Relaxed structures: Nb3Si

In Nb3Si, one Si atom in 16 was replaced by In, Pb or Bi. All runs used one cell of 64 atoms, in which the atoms and the lattice relaxed.

Nb3Si (Pm-3n), relaxed in HISS:
{"group": "Pm-3n", "cell": {"a": 5.075}, "sites": [["Nb", "6d", 0, 0.25, 0.5], ["Si", "2a", 0, 0, 0]]}

In substituting for Si in Nb3Si (Pm-3n), 1 in 16, relaxed in r2SCAN:
{"group": "Pm-3", "cell": {"a": 10.224}, "sites": [["In", "1a", 0, 0, 0], ["Nb", "12j", 0, 0.2498, 0.3736], ["Nb", "12j", 0, 0.2588, 0.1282], ["Nb", "12k", 0.1247, 0.5, 0.2518], ["Nb", "12k", 0.2505, 0.376, 0.5], ["Si", "1b", 0.5, 0.5, 0.5], ["Si", "3c", 0, 0.5, 0.5], ["Si", "3d", 0, 0, 0.5], ["Si", "8i", 0.2501, 0.2501, 0.2501]]}

In substituting for Si in Nb3Si (Pm-3n), 1 in 16, relaxed in PBEsol:
{"group": "Pm-3", "cell": {"a": 10.149}, "sites": [["In", "1a", 0, 0, 0], ["Nb", "12j", 0, 0.2496, 0.3739], ["Nb", "12j", 0, 0.2587, 0.1281], ["Nb", "12k", 0.125, 0.5, 0.2516], ["Nb", "12k", 0.2505, 0.3758, 0.5], ["Si", "1b", 0.5, 0.5, 0.5], ["Si", "3c", 0, 0.5, 0.5], ["Si", "3d", 0, 0, 0.5], ["Si", "8i", 0.2502, 0.2502, 0.2502]]}

In substituting for Si in Nb3Si (Pm-3n), 1 in 16, relaxed in r2SCAN+SOC:
{"group": "Pm-3", "cell": {"a": 10.224}, "sites": [["In", "1a", 0, 0, 0], ["Nb", "12j", 0, 0.2498, 0.3735], ["Nb", "12j", 0, 0.2589, 0.1283], ["Nb", "12k", 0.1247, 0.5, 0.252], ["Nb", "12k", 0.2505, 0.3762, 0.5], ["Si", "1b", 0.5, 0.5, 0.5], ["Si", "3c", 0, 0.5, 0.5], ["Si", "3d", 0, 0, 0.5], ["Si", "8i", 0.2501, 0.2501, 0.2501]]}

In substituting for Si in Nb3Si (Pm-3n), 1 in 16, relaxed in HSE06:
{"group": "Pm-3", "cell": {"a": 10.187}, "sites": [["In", "1a", 0, 0, 0], ["Nb", "12j", 0, 0.2495, 0.3719], ["Nb", "12j", 0, 0.2605, 0.1286], ["Nb", "12k", 0.1233, 0.5, 0.2537], ["Nb", "12k", 0.2506, 0.3767, 0.5], ["Si", "1b", 0.5, 0.5, 0.5], ["Si", "3c", 0, 0.5, 0.5], ["Si", "3d", 0, 0, 0.5], ["Si", "8i", 0.2502, 0.2502, 0.2502]]}

Pb substituting for Si in Nb3Si (Pm-3n), 1 in 16, relaxed in r2SCAN:
{"group": "Pm-3", "cell": {"a": 10.231}, "sites": [["Nb", "12j", 0, 0.25, 0.3739], ["Nb", "12j", 0, 0.2599, 0.1291], ["Nb", "12k", 0.1246, 0.5, 0.2518], ["Nb", "12k", 0.2508, 0.3764, 0.5], ["Pb", "1a", 0, 0, 0], ["Si", "1b", 0.5, 0.5, 0.5], ["Si", "3c", 0, 0.5, 0.5], ["Si", "3d", 0, 0, 0.5], ["Si", "8i", 0.2501, 0.2501, 0.2501]]}

Pb substituting for Si in Nb3Si (Pm-3n), 1 in 16, relaxed in PBEsol:
{"group": "Pm-3", "cell": {"a": 10.156}, "sites": [["Nb", "12j", 0, 0.2498, 0.3741], ["Nb", "12j", 0, 0.2599, 0.1288], ["Nb", "12k", 0.1249, 0.5, 0.2515], ["Nb", "12k", 0.2507, 0.3762, 0.5], ["Pb", "1a", 0, 0, 0], ["Si", "1b", 0.5, 0.5, 0.5], ["Si", "3c", 0, 0.5, 0.5], ["Si", "3d", 0, 0, 0.5], ["Si", "8i", 0.2502, 0.2502, 0.2502]]}

Pb substituting for Si in Nb3Si (Pm-3n), 1 in 16, relaxed in r2SCAN+SOC:
{"group": "Pm-3", "cell": {"a": 10.23}, "sites": [["Nb", "12j", 0, 0.2501, 0.3738], ["Nb", "12j", 0, 0.2599, 0.1291], ["Nb", "12k", 0.1246, 0.5, 0.2519], ["Nb", "12k", 0.2508, 0.3766, 0.5], ["Pb", "1a", 0, 0, 0], ["Si", "1b", 0.5, 0.5, 0.5], ["Si", "3c", 0, 0.5, 0.5], ["Si", "3d", 0, 0, 0.5], ["Si", "8i", 0.2501, 0.2501, 0.2501]]}

Pb substituting for Si in Nb3Si (Pm-3n), 1 in 16, relaxed in HSE06:
{"group": "Pm-3", "cell": {"a": 10.193}, "sites": [["Nb", "12j", 0, 0.2497, 0.3728], ["Nb", "12j", 0, 0.2608, 0.1293], ["Nb", "12k", 0.1232, 0.5, 0.2533], ["Nb", "12k", 0.2509, 0.3773, 0.5], ["Pb", "1a", 0, 0, 0], ["Si", "1b", 0.5, 0.5, 0.5], ["Si", "3c", 0, 0.5, 0.5], ["Si", "3d", 0, 0, 0.5], ["Si", "8i", 0.2501, 0.2501, 0.2501]]}

Bi substituting for Si in Nb3Si (Pm-3n), 1 in 16, relaxed in r2SCAN:
{"group": "Pm-3", "cell": {"a": 10.232}, "sites": [["Bi", "1a", 0, 0, 0], ["Nb", "12j", 0, 0.2499, 0.3744], ["Nb", "12j", 0, 0.2601, 0.1294], ["Nb", "12k", 0.1246, 0.5, 0.2514], ["Nb", "12k", 0.251, 0.3767, 0.5], ["Si", "1b", 0.5, 0.5, 0.5], ["Si", "3c", 0, 0.5, 0.5], ["Si", "3d", 0, 0, 0.5], ["Si", "8i", 0.2502, 0.2502, 0.2502]]}

Bi substituting for Si in Nb3Si (Pm-3n), 1 in 16, relaxed in PBEsol:
{"group": "Pm-3", "cell": {"a": 10.157}, "sites": [["Bi", "1a", 0, 0, 0], ["Nb", "12j", 0, 0.2498, 0.3746], ["Nb", "12j", 0, 0.2601, 0.129], ["Nb", "12k", 0.1249, 0.5, 0.2511], ["Nb", "12k", 0.2509, 0.3764, 0.5], ["Si", "1b", 0.5, 0.5, 0.5], ["Si", "3c", 0, 0.5, 0.5], ["Si", "3d", 0, 0, 0.5], ["Si", "8i", 0.2502, 0.2502, 0.2502]]}

Bi substituting for Si in Nb3Si (Pm-3n), 1 in 16, relaxed in r2SCAN+SOC:
{"group": "Pm-3", "cell": {"a": 10.231}, "sites": [["Bi", "1a", 0, 0, 0], ["Nb", "12j", 0, 0.25, 0.3742], ["Nb", "12j", 0, 0.2602, 0.1295], ["Nb", "12k", 0.1245, 0.5, 0.2515], ["Nb", "12k", 0.251, 0.3768, 0.5], ["Si", "1b", 0.5, 0.5, 0.5], ["Si", "3c", 0, 0.5, 0.5], ["Si", "3d", 0, 0, 0.5], ["Si", "8i", 0.2502, 0.2502, 0.2502]]}

Bi substituting for Si in Nb3Si (Pm-3n), 1 in 16, relaxed in HSE06:
{"group": "Pm-3", "cell": {"a": 10.195}, "sites": [["Bi", "1a", 0, 0, 0], ["Nb", "12j", 0, 0.2497, 0.3737], ["Nb", "12j", 0, 0.2605, 0.1297], ["Nb", "12k", 0.1233, 0.5, 0.2526], ["Nb", "12k", 0.2512, 0.3779, 0.5], ["Si", "1b", 0.5, 0.5, 0.5], ["Si", "3c", 0, 0.5, 0.5], ["Si", "3d", 0, 0, 0.5], ["Si", "8i", 0.25, 0.25, 0.25]]}

Bi substituting for Si in Nb3Si (Pm-3n), 1 in 16, relaxed in HISS:
{"group": "Pm-3", "cell": {"a": 10.184}, "sites": [["Bi", "1a", 0, 0, 0], ["Nb", "12j", 0, 0.25, 0.3743], ["Nb", "12j", 0, 0.2607, 0.129], ["Nb", "12k", 0.1225, 0.5, 0.253], ["Nb", "12k", 0.2515, 0.3788, 0.5], ["Si", "1b", 0.5, 0.5, 0.5], ["Si", "3c", 0, 0.5, 0.5], ["Si", "3d", 0, 0, 0.5], ["Si", "8i", 0.2494, 0.2494, 0.2494]]}
